Relaxed structures: GeSi3

One point defect at a time was put into GeSi3: Ge-on-Si antisite (next to 4 Si); Ge vacancy. The perfect cell has 64 atoms. Its lattice was held, and the atoms relaxed.

A neutral Ge-on-Si antisite (next to 4 Si) in GeSi3 (R3m), 64-atom cell, relaxed in PBEsol (GPAW):
{"group": "R3m", "cell": {"a": 15.553, "c": 19.035}, "sites": [["Ge", "3a", 0, 0, 0.25], ["Ge", "3a", 0, 0, 0.75], ["Ge", "9b", 0, 0.5, 0.75], ["Ge", "9b", 0.0835, 0.167, 0.417], ["Ge", "9b", 0.1671, 0.0835, 0.0829], ["Ge", "18c", 0, 0.25, 0.75], ["Si", "3a", 0, 0, 0.1245], ["Si", "3a", 0, 0, 0.6234], ["Si", "9b", 0.0833, 0.1667, 0.9167], ["Si", "9b", 0.0833, 0.1667, 0.7932], ["Si", "9b", 0.0847, 0.1693, 0.2908], ["Si", "9b", 0.1666, 0.0833, 0.5834], ["Si", "9b", 0.1667, 0.3333, 0.9568], ["Si", "9b", 0.1667, 0.3333, 0.5834], ["Si", "9b", 0.1667, 0.0833, 0.4598], ["Si", "9b", 0.1668, 0.3335, 0.46], ["Si", "9b", 0.1668, 0.0834, 0.9566], ["Si", "18c", 0, 0.2506, 0.25], ["Si", "18c", 0, 0.25, 0.1265], ["Si", "18c", 0.0003, 0.25, 0.6235]]}

A neutral Ge vacancy in GeSi3 (R3m), 64-atom cell, relaxed in PBEsol (GPAW):
{"group": "R3m", "cell": {"a": 15.553, "c": 19.035}, "sites": [["Ge", "9b", 0.0007, 0.5003, 0.9993], ["Ge", "9b", 0.0836, 0.1673, 0.6664], ["Ge", "9b", 0.1676, 0.0838, 0.3341], ["Ge", "18c", 0.001, 0.2416, 0.0009], ["Si", "3a", 0, 0, 0.3769], ["Si", "3a", 0, 0, 0.5004], ["Si", "3a", 0, 0, 0.8836], ["Si", "9b", 0.0022, 0.5011, 0.8716], ["Si", "9b", 0.0665, 0.1329, 0.039], ["Si", "9b", 0.0814, 0.1629, 0.1636], ["Si", "9b", 0.0836, 0.1673, 0.5396], ["Si", "9b", 0.1632, 0.0816, 0.8347], ["Si", "9b", 0.1662, 0.0831, 0.2074], ["Si", "9b", 0.1663, 0.0831, 0.7099], ["Si", "9b", 0.1667, 0.3334, 0.8337], ["Si", "9b", 0.1674, 0.3348, 0.7099], ["Si", "18c", 0, 0.2486, 0.8741], ["Si", "18c", 0.0822, 0.4155, 0.167], ["Si", "18c", 0.0826, 0.413, 0.0433]]}
